Crystal record: GaSc2AlB2N6 (Cm)

GaSc2AlB2N6 was built from GaAl3B2N6 (Cm; itself made from AlN by substitution) by replacing 66.7% of the Al by Sc in an ordered pattern.

We optimised the atoms and lattice with plane-wave PBE in our DFT code, keeping the symmetry. We then ran PBEsol (VASP) on the result. For comparison we relaxed it with the machine-learned potential PET-OMAD-S+D3(BJ).

Computing times, on virtual CPUs of a shared Intel Xeon (Granite Rapids) server
Method | k-points | One run
PBE (our DFT code) | 8×8×4 | 2.2 min on 1 CPU
PBEsol (VASP) | 8×8×4 | not given
PET-OMAD-S+D3(BJ) | n/a | under 1 s on 1 CPU
One run is the wall time to compute the 12-atom cell from scratch, at fixed geometry with those k-points, plus any analysis of its bands, orbitals and charges, which differs between methods.

A machine-learned potential finds that this structure, once disturbed, distorts and gains at least 148 meV per atom. In PBEsol, the conduction edge lies off the points of symmetry and was only roughly located, which at times puts the electron mass 10% or more off.

Property | PBE | PET-OMAD-S+D3(BJ) | PBEsol
Band gap (eV) | 2.72 | n/a | 2.63
Formation energy (eV/atom) | −0.931 | −1.171 | n/a
Volume per atom (Å³) | 10.31 | 9.83 | n/a
Harmonic-mean electron mass (m_e) | n/a | n/a | 1.097

In PBE the valence edge is mainly N p; the conduction edge is mainly Sc d.

At 0 K, PBE finds it unstable, with imaginary vibration at the zone centre (down to 414i cm⁻¹).

data_GaSc2AlB2N6
_symmetry_space_group_name_H-M 'Cm'
_symmetry_Int_Tables_number 8
_cell_length_a 11.157
_cell_length_b 3.122
_cell_length_c 7.215
_cell_angle_alpha 90
_cell_angle_beta 99.93
_cell_angle_gamma 90
loop_
_atom_site_label
_atom_site_fract_x
_atom_site_fract_y
_atom_site_fract_z
B1 0.1277 0 0.2351
B2 0.0456 0 0.565
N1 0.849 0 0.8377
N2 0.2447 0 0.1567
N3 0.5419 0 0.1478
N4 0.9201 0 0.4445
N5 0.1458 0 0.4458
N6 0.5724 0 0.7033
Sc1 0.7012 0 0.9754
Al1 0.4088 0 0.2914
Sc2 0.7533 0 0.5617
Ga1 0.4495 0 0.8755